Relaxed structures: KAlSiO4

Biaxial strain was applied to KAlSiO4 in the (0001) plane. Positive strain is tensile. The atoms and the rest of the lattice relaxed, so that the only stress is the imposed one.

KAlSiO4 (P31c), relaxed in PBEsol (VASP):
{"group": "P31c", "cell": {"a": 5.158, "c": 8.804}, "sites": [["Al", "2b", "1/3", "2/3", 0.0594], ["K", "2a", 0, 0, 0.2531], ["O", "2b", "1/3", "2/3", 0.2571], ["O", "6c", 0.0146, 0.6266, 0.4999], ["Si", "2b", "1/3", "2/3", 0.4418]]}

KAlSiO4 (P31c), relaxed in AM05 (SIESTA):
{"group": "P31c", "cell": {"a": 5.171, "c": 8.846}, "sites": [["Al", "2b", "1/3", "2/3", 0.0585], ["K", "2a", 0, 0, 0.2535], ["O", "2b", "1/3", "2/3", 0.2572], ["O", "6c", 0.0152, 0.6299, 0.4999], ["Si", "2b", "1/3", "2/3", 0.4421]]}

KAlSiO4 (P31c), -1% biaxial strain in the (0001) plane, relaxed in PBEsol (VASP):
{"group": "P31c", "cell": {"a": 5.106, "c": 8.832}, "sites": [["Al", "2b", "1/3", "2/3", 0.06], ["K", "2a", 0, 0, 0.253], ["O", "2b", "1/3", "2/3", 0.2572], ["O", "6c", 0.0146, 0.6324, 0.4998], ["Si", "2b", "1/3", "2/3", 0.4415]]}

KAlSiO4 (P31c), -1% biaxial strain in the (0001) plane, relaxed in AM05 (SIESTA):
{"group": "P31c", "cell": {"a": 5.119, "c": 8.874}, "sites": [["Al", "2b", "1/3", "2/3", 0.0591], ["K", "2a", 0, 0, 0.2534], ["O", "2b", "1/3", "2/3", 0.2573], ["O", "6c", 0.0152, 0.6356, 0.4998], ["Si", "2b", "1/3", "2/3", 0.4418]]}

KAlSiO4 (P31c), -2% biaxial strain in the (0001) plane, relaxed in PBEsol (VASP):
{"group": "P31c", "cell": {"a": 5.054, "c": 8.862}, "sites": [["Al", "2b", "1/3", "2/3", 0.0607], ["K", "2a", 0, 0, 0.2529], ["O", "2b", "1/3", "2/3", 0.2574], ["O", "6c", 0.0145, 0.638, 0.4996], ["Si", "2b", "1/3", "2/3", 0.4412]]}

KAlSiO4 (P31c), -2% biaxial strain in the (0001) plane, relaxed in AM05 (SIESTA):
{"group": "P31c", "cell": {"a": 5.067, "c": 8.904}, "sites": [["Al", "2b", "1/3", "2/3", 0.0598], ["K", "2a", 0, 0, 0.2532], ["O", "2b", "1/3", "2/3", 0.2574], ["O", "6c", 0.0152, 0.6411, 0.4997], ["Si", "2b", "1/3", "2/3", 0.4414]]}

KAlSiO4 (P31c), -3% biaxial strain in the (0001) plane, relaxed in PBEsol (VASP):
{"group": "P31c", "cell": {"a": 5.003, "c": 8.896}, "sites": [["Al", "2b", "1/3", "2/3", 0.0614], ["K", "2a", 0, 0, 0.2528], ["O", "2b", "1/3", "2/3", 0.2575], ["O", "6c", 0.0144, 0.6433, 0.4995], ["Si", "2b", "1/3", "2/3", 0.4408]]}

KAlSiO4 (P31c), -3% biaxial strain in the (0001) plane, relaxed in AM05 (SIESTA):
{"group": "P31c", "cell": {"a": 5.016, "c": 8.936}, "sites": [["Al", "2b", "1/3", "2/3", 0.0605], ["K", "2a", 0, 0, 0.2531], ["O", "2b", "1/3", "2/3", 0.2576], ["O", "6c", 0.0151, 0.6463, 0.4996], ["Si", "2b", "1/3", "2/3", 0.4411]]}

KAlSiO4 (P31c), -3% biaxial strain in the (0001) plane, other dimensions held, relaxed in PBEsol (VASP):
{"group": "P31c", "cell": {"a": 5.003, "c": 8.804}, "sites": [["Al", "2b", "1/3", "2/3", 0.0603], ["K", "2a", 0, 0, 0.2522], ["O", "2b", "1/3", "2/3", 0.2572], ["O", "6c", 0.0148, 0.6449, 0.4999], ["Si", "2b", "1/3", "2/3", 0.4415]]}

KAlSiO4 (P31c), -3% biaxial strain in the (0001) plane, other dimensions held, relaxed in AM05 (SIESTA):
{"group": "P31c", "cell": {"a": 5.016, "c": 8.847}, "sites": [["Al", "2b", "1/3", "2/3", 0.0594], ["K", "2a", 0, 0, 0.2525], ["O", "2b", "1/3", "2/3", 0.2573], ["O", "6c", 0.0155, 0.6477, 0.5], ["Si", "2b", "1/3", "2/3", 0.4418]]}
